Relaxed structures: GaAl5As3Sb3

In GaAl5As3Sb3, one As atom in 12 (next to 1 Al and 3 Ga) was replaced by P, S or Ge. All runs used one cell of 48 atoms, in which the atoms and the lattice relaxed.

GaAl5As3Sb3 (P3m1), relaxed in r2SCAN (our DFT code):
{"group": "P3m1", "cell": {"a": 4.193, "c": 20.565}, "sites": [["Al", "1a", 0, 0, 0.1789], ["Al", "1a", 0, 0, 0.6688], ["Al", "1b", "1/3", "2/3", 0.002], ["Al", "1b", "1/3", "2/3", 0.4913], ["Al", "1c", "2/3", "1/3", 0.8247], ["As", "1a", 0, 0, 0.2984], ["As", "1a", 0, 0, 0.7886], ["As", "1c", "2/3", "1/3", 0.4555], ["Ga", "1c", "2/3", "1/3", 0.3355], ["Sb", "1b", "1/3", "2/3", 0.1312], ["Sb", "1b", "1/3", "2/3", 0.6209], ["Sb", "1c", "2/3", "1/3", 0.9543]]}

GaAl5As3Sb3 (P3m1), relaxed in PBEsol (our DFT code):
{"group": "P3m1", "cell": {"a": 4.185, "c": 20.517}, "sites": [["Al", "1a", 0, 0, 0.0021], ["Al", "1a", 0, 0, 0.4911], ["Al", "1b", "1/3", "2/3", 0.8245], ["Al", "1c", "2/3", "1/3", 0.1793], ["Al", "1c", "2/3", "1/3", 0.6687], ["As", "1b", "1/3", "2/3", 0.4554], ["As", "1c", "2/3", "1/3", 0.299], ["As", "1c", "2/3", "1/3", 0.7887], ["Ga", "1b", "1/3", "2/3", 0.3353], ["Sb", "1a", 0, 0, 0.1312], ["Sb", "1a", 0, 0, 0.6207], ["Sb", "1b", "1/3", "2/3", 0.9541]]}

GaAl5As3Sb3 (P3m1), relaxed in SG4 (VASP):
{"group": "P3m1", "cell": {"a": 4.179, "c": 20.499}, "sites": [["Al", "1a", 0, 0, 0.0022], ["Al", "1a", 0, 0, 0.4908], ["Al", "1b", "1/3", "2/3", 0.8241], ["Al", "1c", "2/3", "1/3", 0.1798], ["Al", "1c", "2/3", "1/3", 0.6689], ["As", "1b", "1/3", "2/3", 0.4554], ["As", "1c", "2/3", "1/3", 0.2993], ["As", "1c", "2/3", "1/3", 0.7888], ["Ga", "1b", "1/3", "2/3", 0.3352], ["Sb", "1a", 0, 0, 0.1313], ["Sb", "1a", 0, 0, 0.6204], ["Sb", "1b", "1/3", "2/3", 0.9537]]}

GaAl5As3Sb3 (P3m1), relaxed in r2SCAN+SOC (our DFT code):
{"group": "P3m1", "cell": {"a": 4.193, "c": 20.564}, "sites": [["Al", "1a", 0, 0, 0.002], ["Al", "1a", 0, 0, 0.4913], ["Al", "1b", "1/3", "2/3", 0.8247], ["Al", "1c", "2/3", "1/3", 0.1789], ["Al", "1c", "2/3", "1/3", 0.6688], ["As", "1b", "1/3", "2/3", 0.4555], ["As", "1c", "2/3", "1/3", 0.2984], ["As", "1c", "2/3", "1/3", 0.7886], ["Ga", "1b", "1/3", "2/3", 0.3355], ["Sb", "1a", 0, 0, 0.1312], ["Sb", "1a", 0, 0, 0.6209], ["Sb", "1b", "1/3", "2/3", 0.9543]]}

GaAl5As3Sb3 (P3m1), relaxed in PBE0 (our DFT code):
{"group": "P3m1", "cell": {"a": 4.187, "c": 20.576}, "sites": [["Al", "1a", 0, 0, 0.0019], ["Al", "1a", 0, 0, 0.4916], ["Al", "1b", "1/3", "2/3", 0.1787], ["Al", "1b", "1/3", "2/3", 0.6688], ["Al", "1c", "2/3", "1/3", 0.8249], ["As", "1b", "1/3", "2/3", 0.2983], ["As", "1b", "1/3", "2/3", 0.7886], ["As", "1c", "2/3", "1/3", 0.4555], ["Ga", "1c", "2/3", "1/3", 0.3354], ["Sb", "1a", 0, 0, 0.131], ["Sb", "1a", 0, 0, 0.621], ["Sb", "1c", "2/3", "1/3", 0.9543]]}

GaAl5As3Sb3 (P3m1), relaxed in HSE06 (our DFT code):
{"group": "P3m1", "cell": {"a": 4.191, "c": 20.583}, "sites": [["Al", "1a", 0, 0, 0.3312], ["Al", "1a", 0, 0, 0.8214], ["Al", "1b", "1/3", "2/3", 0.5083], ["Al", "1b", "1/3", "2/3", 0.9981], ["Al", "1c", "2/3", "1/3", 0.1751], ["As", "1a", 0, 0, 0.2113], ["As", "1a", 0, 0, 0.7018], ["As", "1c", "2/3", "1/3", 0.5444], ["Ga", "1c", "2/3", "1/3", 0.6646], ["Sb", "1b", "1/3", "2/3", 0.379], ["Sb", "1b", "1/3", "2/3", 0.869], ["Sb", "1c", "2/3", "1/3", 0.0457]]}

P substituting for As (next to 1 Al and 3 Ga) in GaAl5As3Sb3 (P3m1), 1 in 12, relaxed in r2SCAN (our DFT code):
{"group": "P3m1", "cell": {"a": 8.374, "c": 20.537}, "sites": [["Al", "1a", 0, 0, 0.3313], ["Al", "1a", 0, 0, 0.8172], ["Al", "1b", "1/3", "2/3", 0.1748], ["Al", "1c", "2/3", "1/3", 0.5102], ["Al", "1c", "2/3", "1/3", 0.9979], ["Al", "3d", 0.0004, 0.5002, 0.8211], ["Al", "3d", 0.1661, 0.3323, 0.9973], ["Al", "3d", 0.1667, 0.3335, 0.5089], ["Al", "3d", 0.3333, 0.1666, 0.1752], ["Al", "3d", 0.5002, 0.0003, 0.3314], ["As", "1a", 0, 0, 0.2114], ["As", "1b", "1/3", "2/3", 0.5449], ["As", "3d", 0, 0.5, 0.2114], ["As", "3d", 0.0001, 0.5001, 0.7017], ["As", "3d", 0.332, 0.166, 0.5453], ["Ga", "1b", "1/3", "2/3", 0.665], ["Ga", "3d", 0.3269, 0.1635, 0.6654], ["P", "1a", 0, 0, 0.7012], ["Sb", "1b", "1/3", "2/3", 0.0447], ["Sb", "1c", "2/3", "1/3", 0.3802], ["Sb", "1c", "2/3", "1/3", 0.8687], ["Sb", "3d", 0.1655, 0.331, 0.8679], ["Sb", "3d", 0.1667, 0.3333, 0.3793], ["Sb", "3d", 0.3333, 0.1666, 0.0457]]}

P substituting for As (next to 1 Al and 3 Ga) in GaAl5As3Sb3 (P3m1), 1 in 12, relaxed in PBEsol (our DFT code):
{"group": "P3m1", "cell": {"a": 8.357, "c": 20.492}, "sites": [["Al", "1a", 0, 0, 0.3315], ["Al", "1a", 0, 0, 0.8162], ["Al", "1b", "1/3", "2/3", 0.175], ["Al", "1c", "2/3", "1/3", 0.5107], ["Al", "1c", "2/3", "1/3", 0.9976], ["Al", "3d", 0.0005, 0.5003, 0.8204], ["Al", "3d", 0.1661, 0.3321, 0.9971], ["Al", "3d", 0.1667, 0.3334, 0.5092], ["Al", "3d", 0.3333, 0.1667, 0.1756], ["Al", "3d", 0.5002, 0.0004, 0.3316], ["As", "1a", 0, 0, 0.2114], ["As", "1b", "1/3", "2/3", 0.545], ["As", "3d", 0, 0.5, 0.2114], ["As", "3d", 0.332, 0.166, 0.5455], ["As", "3d", 0.5, 0, 0.7009], ["Ga", "1b", "1/3", "2/3", 0.6654], ["Ga", "3d", 0.3265, 0.1632, 0.6659], ["P", "1a", 0, 0, 0.7004], ["Sb", "1b", "1/3", "2/3", 0.0449], ["Sb", "1c", "2/3", "1/3", 0.3806], ["Sb", "1c", "2/3", "1/3", 0.8686], ["Sb", "3d", 0.1654, 0.3308, 0.8678], ["Sb", "3d", 0.1667, 0.3333, 0.3796], ["Sb", "3d", 0.3333, 0.1667, 0.0459]]}

P substituting for As (next to 1 Al and 3 Ga) in GaAl5As3Sb3 (P3m1), 1 in 12, relaxed in PBE0 (our DFT code):
{"group": "P3m1", "cell": {"a": 8.362, "c": 20.547}, "sites": [["Al", "1a", 0, 0, 0.3312], ["Al", "1a", 0, 0, 0.8173], ["Al", "1b", "1/3", "2/3", 0.1746], ["Al", "1c", "2/3", "1/3", 0.5099], ["Al", "1c", "2/3", "1/3", 0.9979], ["Al", "3d", 0.0005, 0.5002, 0.8214], ["Al", "3d", 0.1661, 0.3323, 0.9974], ["Al", "3d", 0.1667, 0.3334, 0.5086], ["Al", "3d", 0.3333, 0.1667, 0.1751], ["Al", "3d", 0.5002, 0.0003, 0.3313], ["As", "1a", 0, 0, 0.2114], ["As", "1b", "1/3", "2/3", 0.5448], ["As", "3d", 0, 0.5, 0.2114], ["As", "3d", 0.0001, 0.5, 0.7019], ["As", "3d", 0.332, 0.166, 0.5453], ["Ga", "1b", "1/3", "2/3", 0.6651], ["Ga", "3d", 0.3268, 0.1634, 0.6656], ["P", "1a", 0, 0, 0.7014], ["Sb", "1b", "1/3", "2/3", 0.0447], ["Sb", "1c", "2/3", "1/3", 0.3801], ["Sb", "1c", "2/3", "1/3", 0.8689], ["Sb", "3d", 0.1655, 0.3309, 0.8681], ["Sb", "3d", "1/6", "1/3", 0.3792], ["Sb", "3d", 0.3333, 0.1666, 0.0457]]}

P substituting for As (next to 1 Al and 3 Ga) in GaAl5As3Sb3 (P3m1), 1 in 12, relaxed in HSE06 (our DFT code):
{"group": "P3m1", "cell": {"a": 8.369, "c": 20.554}, "sites": [["Al", "1a", 0, 0, 0.3312], ["Al", "1a", 0, 0, 0.8174], ["Al", "1b", "1/3", "2/3", 0.1746], ["Al", "1c", "2/3", "1/3", 0.5099], ["Al", "1c", "2/3", "1/3", 0.9979], ["Al", "3d", 0.0005, 0.5002, 0.8215], ["Al", "3d", 0.1661, 0.3323, 0.9974], ["Al", "3d", 0.1667, 0.3334, 0.5086], ["Al", "3d", 0.3333, 0.1667, 0.1751], ["Al", "3d", 0.5002, 0.0003, 0.3313], ["As", "1a", 0, 0, 0.2114], ["As", "1b", "1/3", "2/3", 0.5448], ["As", "3d", 0, 0.5, 0.2113], ["As", "3d", 0.0001, 0.5, 0.7019], ["As", "3d", 0.332, 0.166, 0.5453], ["Ga", "1b", "1/3", "2/3", 0.6652], ["Ga", "3d", 0.3269, 0.1634, 0.6656], ["P", "1a", 0, 0, 0.7015], ["Sb", "1b", "1/3", "2/3", 0.0447], ["Sb", "1c", "2/3", "1/3", 0.38], ["Sb", "1c", "2/3", "1/3", 0.8689], ["Sb", "3d", 0.1655, 0.331, 0.8681], ["Sb", "3d", 0.1667, 0.3333, 0.3791], ["Sb", "3d", 0.3333, 0.1666, 0.0456]]}

S substituting for As (next to 1 Al and 3 Ga) in GaAl5As3Sb3 (P3m1), 1 in 12, spin-polarized, relaxed in r2SCAN (our DFT code):
{"group": "P3m1", "cell": {"a": 8.419, "c": 20.452}, "sites": [["Al", "1a", 0, 0, 0.3318], ["Al", "1a", 0, 0, 0.8155], ["Al", "1b", "1/3", "2/3", 0.1744], ["Al", "1c", "2/3", "1/3", 0.5113], ["Al", "1c", "2/3", "1/3", 0.9985], ["Al", "3d", 0.1656, 0.3313, 0.9969], ["Al", "3d", 0.1667, 0.3335, 0.5096], ["Al", "3d", 0.3331, 0.1666, 0.1756], ["Al", "3d", 0.5002, 0.0003, 0.3317], ["Al", "3d", 0.5003, 0.0006, 0.8213], ["As", "1a", 0, 0, 0.2114], ["As", "1b", "1/3", "2/3", 0.5447], ["As", "3d", 0.0002, 0.5001, 0.7017], ["As", "3d", 0.0003, 0.5001, 0.2111], ["As", "3d", 0.3314, 0.1657, 0.5457], ["Ga", "1b", "1/3", "2/3", 0.6651], ["Ga", "3d", 0.3406, 0.1703, 0.6664], ["S", "1a", 0, 0, 0.7016], ["Sb", "1b", "1/3", "2/3", 0.0432], ["Sb", "1c", "2/3", "1/3", 0.3801], ["Sb", "1c", "2/3", "1/3", 0.8689], ["Sb", "3d", 0.165, 0.3301, 0.8665], ["Sb", "3d", 0.1667, 0.3333, 0.3793], ["Sb", "3d", 0.3329, 0.1664, 0.0453]]}

S substituting for As (next to 1 Al and 3 Ga) in GaAl5As3Sb3 (P3m1), 1 in 12, spin-polarized, relaxed in PBEsol (our DFT code):
{"group": "P3m1", "cell": {"a": 8.402, "c": 20.386}, "sites": [["Al", "1a", 0, 0, 0.332], ["Al", "1a", 0, 0, 0.8145], ["Al", "1b", "1/3", "2/3", 0.1746], ["Al", "1c", "2/3", "1/3", 0.5116], ["Al", "1c", "2/3", "1/3", 0.9993], ["Al", "3d", 0.1653, 0.3307, 0.997], ["Al", "3d", 0.1673, 0.3346, 0.5097], ["Al", "3d", 0.333, 0.1665, 0.1763], ["Al", "3d", 0.5001, 0.0001, 0.3318], ["Al", "3d", 0.5005, 0.0009, 0.8219], ["As", "1a", 0, 0, 0.2115], ["As", "1b", "1/3", "2/3", 0.5448], ["As", "3d", 0.0003, 0.5002, 0.7019], ["As", "3d", 0.0004, 0.5002, 0.211], ["As", "3d", 0.331, 0.1655, 0.5449], ["Ga", "1b", "1/3", "2/3", 0.6656], ["Ga", "3d", 0.3445, 0.1722, 0.665], ["S", "1a", 0, 0, 0.6999], ["Sb", "1b", "1/3", "2/3", 0.043], ["Sb", "1c", "2/3", "1/3", 0.3803], ["Sb", "1c", "2/3", "1/3", 0.8696], ["Sb", "3d", 0.1646, 0.3292, 0.8664], ["Sb", "3d", 0.1667, 0.3335, 0.3795], ["Sb", "3d", 0.3326, 0.1663, 0.0458]]}

S substituting for As (next to 1 Al and 3 Ga) in GaAl5As3Sb3 (P3m1), 1 in 12, spin-polarized, relaxed in PBE0 (our DFT code) (doubtful):
{"group": "P3m1", "cell": {"a": 8.41, "c": 20.448}, "sites": [["Al", "1a", 0, 0, 0.3318], ["Al", "1a", 0, 0, 0.8156], ["Al", "1b", "1/3", "2/3", 0.1741], ["Al", "1c", "2/3", "1/3", 0.5111], ["Al", "1c", "2/3", "1/3", 0.9985], ["Al", "3d", 0.1656, 0.3311, 0.997], ["Al", "3d", 0.1667, 0.3334, 0.5094], ["Al", "3d", 0.3332, 0.1666, 0.1755], ["Al", "3d", 0.5002, 0.0003, 0.8216], ["Al", "3d", 0.5002, 0.0003, 0.3317], ["As", "1a", 0, 0, 0.2113], ["As", "1b", "1/3", "2/3", 0.5444], ["As", "3d", 0.0004, 0.5002, 0.2111], ["As", "3d", 0.0011, 0.5006, 0.7019], ["As", "3d", 0.3314, 0.1657, 0.5456], ["Ga", "1b", "1/3", "2/3", 0.6649], ["Ga", "3d", 0.3406, 0.1703, 0.6666], ["S", "1a", 0, 0, 0.7015], ["Sb", "1b", "1/3", "2/3", 0.0431], ["Sb", "1c", "2/3", "1/3", 0.38], ["Sb", "1c", "2/3", "1/3", 0.8689], ["Sb", "3d", 0.165, 0.3299, 0.8667], ["Sb", "3d", 0.1666, 0.3333, 0.3792], ["Sb", "3d", 0.333, 0.1665, 0.0453]]}

S substituting for As (next to 1 Al and 3 Ga) in GaAl5As3Sb3 (P3m1), 1 in 12, spin-polarized, relaxed in HSE06 (our DFT code) (doubtful: the k-mesh, or the interpolation on it, may be too coarse):
{"group": "P3m1", "cell": {"a": 8.416, "c": 20.456}, "sites": [["Al", "1a", 0, 0, 0.3317], ["Al", "1a", 0, 0, 0.8157], ["Al", "1b", "1/3", "2/3", 0.1742], ["Al", "1c", "2/3", "1/3", 0.5111], ["Al", "1c", "2/3", "1/3", 0.9985], ["Al", "3d", 0.1656, 0.3312, 0.997], ["Al", "3d", 0.1667, 0.3334, 0.5092], ["Al", "3d", 0.3332, 0.1666, 0.1755], ["Al", "3d", 0.5001, 0.0002, 0.8217], ["Al", "3d", 0.5002, 0.0004, 0.3317], ["As", "1a", 0, 0, 0.2113], ["As", "1b", "1/3", "2/3", 0.5443], ["As", "3d", 0.0003, 0.5002, 0.211], ["As", "3d", 0.0012, 0.5006, 0.702], ["As", "3d", 0.3314, 0.1657, 0.5456], ["Ga", "1b", "1/3", "2/3", 0.6649], ["Ga", "3d", 0.3407, 0.1703, 0.6666], ["S", "1a", 0, 0, 0.7016], ["Sb", "1b", "1/3", "2/3", 0.0431], ["Sb", "1c", "2/3", "1/3", 0.38], ["Sb", "1c", "2/3", "1/3", 0.8689], ["Sb", "3d", 0.165, 0.3299, 0.8668], ["Sb", "3d", 0.1666, 0.3333, 0.3791], ["Sb", "3d", 0.333, 0.1665, 0.0453]]}

Ge substituting for As (next to 1 Al and 3 Ga) in GaAl5As3Sb3 (P3m1), 1 in 12, relaxed in r2SCAN (our DFT code):
{"group": "P3m1", "cell": {"a": 8.361, "c": 20.683}, "sites": [["Al", "1a", 0, 0, 0.3307], ["Al", "1a", 0, 0, 0.8198], ["Al", "1b", "1/3", "2/3", 0.176], ["Al", "1c", "2/3", "1/3", 0.509], ["Al", "1c", "2/3", "1/3", 0.997], ["Al", "3d", 0.0007, 0.5004, 0.8181], ["Al", "3d", 0.1662, 0.3324, 0.5099], ["Al", "3d", 0.1675, 0.335, 0.998], ["Al", "3d", 0.3335, 0.1667, 0.1751], ["Al", "3d", 0.5, 0, 0.3306], ["As", "1a", 0, 0, 0.2114], ["As", "1b", "1/3", "2/3", 0.5451], ["As", "3d", 0.335, 0.1675, 0.5447], ["As", "3d", 0.5001, 0.0002, 0.2115], ["As", "3d", 0.5011, 0.0021, 0.7], ["Ga", "1b", "1/3", "2/3", 0.6653], ["Ga", "3d", 0.3239, 0.162, 0.6651], ["Ge", "1a", 0, 0, 0.7025], ["Sb", "1b", "1/3", "2/3", 0.0476], ["Sb", "1c", "2/3", "1/3", 0.3795], ["Sb", "1c", "2/3", "1/3", 0.8684], ["Sb", "3d", 0.1668, 0.3335, 0.38], ["Sb", "3d", 0.1673, 0.3347, 0.8701], ["Sb", "3d", 0.3336, 0.1668, 0.046]]}

Ge substituting for As (next to 1 Al and 3 Ga) in GaAl5As3Sb3 (P3m1), 1 in 12, relaxed in PBEsol (our DFT code):
{"group": "P3m1", "cell": {"a": 8.338, "c": 20.644}, "sites": [["Al", "1a", 0, 0, 0.3307], ["Al", "1a", 0, 0, 0.8198], ["Al", "1b", "1/3", "2/3", 0.1762], ["Al", "1c", "2/3", "1/3", 0.5089], ["Al", "1c", "2/3", "1/3", 0.9967], ["Al", "3d", 0, 0.5, 0.3306], ["Al", "3d", 0.0009, 0.5004, 0.8179], ["Al", "3d", 0.1662, 0.3323, 0.5101], ["Al", "3d", 0.1676, 0.3353, 0.9979], ["Al", "3d", 0.3334, 0.1667, 0.1751], ["As", "1a", 0, 0, 0.2113], ["As", "1b", "1/3", "2/3", 0.5452], ["As", "3d", 0.3351, 0.1676, 0.5449], ["As", "3d", 0.5001, 0.0003, 0.2114], ["As", "3d", 0.5012, 0.0024, 0.6995], ["Ga", "1b", "1/3", "2/3", 0.6654], ["Ga", "3d", 0.3241, 0.162, 0.6652], ["Ge", "1a", 0, 0, 0.7022], ["Sb", "1b", "1/3", "2/3", 0.048], ["Sb", "1c", "2/3", "1/3", 0.3797], ["Sb", "1c", "2/3", "1/3", 0.8684], ["Sb", "3d", 0.1668, 0.3335, 0.3803], ["Sb", "3d", 0.1674, 0.3348, 0.8702], ["Sb", "3d", 0.3336, 0.1668, 0.0461]]}

Ge substituting for As (next to 1 Al and 3 Ga) in GaAl5As3Sb3 (P3m1), 1 in 12, relaxed in SG4 (VASP):
{"group": "P3m1", "cell": {"a": 8.323, "c": 20.635}, "sites": [["Al", "1a", 0, 0, 0.3304], ["Al", "1a", 0, 0, 0.8193], ["Al", "1b", "1/3", "2/3", 0.1766], ["Al", "1c", "2/3", "1/3", 0.5093], ["Al", "1c", "2/3", "1/3", 0.9965], ["Al", "3d", 0, 0.5, 0.3302], ["Al", "3d", 0.001, 0.5005, 0.8173], ["Al", "3d", 0.1661, 0.3323, 0.5105], ["Al", "3d", 0.1677, 0.3354, 0.9977], ["Al", "3d", 0.3334, 0.1667, 0.1753], ["As", "1a", 0, 0, 0.2111], ["As", "1b", "1/3", "2/3", 0.5453], ["As", "3d", 0.3352, 0.1676, 0.545], ["As", "3d", 0.5002, 0.0003, 0.2113], ["As", "3d", 0.5013, 0.0026, 0.6991], ["Ga", "1b", "1/3", "2/3", 0.6656], ["Ga", "3d", 0.3239, 0.1619, 0.6654], ["Ge", "1a", 0, 0, 0.7019], ["Sb", "1b", "1/3", "2/3", 0.0484], ["Sb", "1c", "2/3", "1/3", 0.3801], ["Sb", "1c", "2/3", "1/3", 0.8682], ["Sb", "3d", 0.1668, 0.3335, 0.3807], ["Sb", "3d", 0.1674, 0.3347, 0.8701], ["Sb", "3d", 0.3335, 0.1668, 0.0464]]}

Ge substituting for As (next to 1 Al and 3 Ga) in GaAl5As3Sb3 (P3m1), 1 in 12, relaxed in r2SCAN+SOC (our DFT code):
{"group": "P3m1", "cell": {"a": 8.364, "c": 20.663}, "sites": [["Al", "1a", 0, 0, 0.3308], ["Al", "1a", 0, 0, 0.82], ["Al", "1b", "1/3", "2/3", 0.176], ["Al", "1c", "2/3", "1/3", 0.5091], ["Al", "1c", "2/3", "1/3", 0.9968], ["Al", "3d", 0.0008, 0.5004, 0.8183], ["Al", "3d", 0.1662, 0.3324, 0.51], ["Al", "3d", 0.1674, 0.3349, 0.9979], ["Al", "3d", 0.3335, 0.1667, 0.1752], ["Al", "3d", 0.5, 0, 0.3307], ["As", "1a", 0, 0, 0.2114], ["As", "1b", "1/3", "2/3", 0.5451], ["As", "3d", 0.3349, 0.1675, 0.5447], ["As", "3d", 0.5001, 0.0002, 0.2115], ["As", "3d", 0.5011, 0.0021, 0.7], ["Ga", "1b", "1/3", "2/3", 0.6654], ["Ga", "3d", 0.324, 0.162, 0.6653], ["Ge", "1a", 0, 0, 0.7024], ["Sb", "1b", "1/3", "2/3", 0.0474], ["Sb", "1c", "2/3", "1/3", 0.3794], ["Sb", "1c", "2/3", "1/3", 0.8683], ["Sb", "3d", 0.1668, 0.3335, 0.3799], ["Sb", "3d", 0.1673, 0.3346, 0.8699], ["Sb", "3d", 0.3336, 0.1668, 0.046]]}

Ge substituting for As (next to 1 Al and 3 Ga) in GaAl5As3Sb3 (P3m1), 1 in 12, relaxed in HSE06 (our DFT code):
{"group": "P3m1", "cell": {"a": 8.359, "c": 20.692}, "sites": [["Al", "1a", 0, 0, 0.3313], ["Al", "1a", 0, 0, 0.82], ["Al", "1b", "1/3", "2/3", 0.1764], ["Al", "1c", "2/3", "1/3", 0.5078], ["Al", "1c", "2/3", "1/3", 0.9974], ["Al", "3d", 0, 0.5, 0.3311], ["Al", "3d", 0.0006, 0.5003, 0.8183], ["Al", "3d", 0.1662, 0.3325, 0.5089], ["Al", "3d", 0.1675, 0.3349, 0.9984], ["Al", "3d", 0.3334, 0.1667, 0.1756], ["As", "1a", 0, 0, 0.2117], ["As", "1b", "1/3", "2/3", 0.5447], ["As", "3d", 0.335, 0.1675, 0.5442], ["As", "3d", 0.5001, 0.0002, 0.2118], ["As", "3d", 0.501, 0.002, 0.7002], ["Ga", "1b", "1/3", "2/3", 0.6648], ["Ga", "3d", 0.3249, 0.1624, 0.6644], ["Ge", "1a", 0, 0, 0.7025], ["Sb", "1b", "1/3", "2/3", 0.0479], ["Sb", "1c", "2/3", "1/3", 0.3789], ["Sb", "1c", "2/3", "1/3", 0.8689], ["Sb", "3d", 0.1668, 0.3335, 0.3795], ["Sb", "3d", 0.1674, 0.3348, 0.8706], ["Sb", "3d", 0.3336, 0.1668, 0.0464]]}
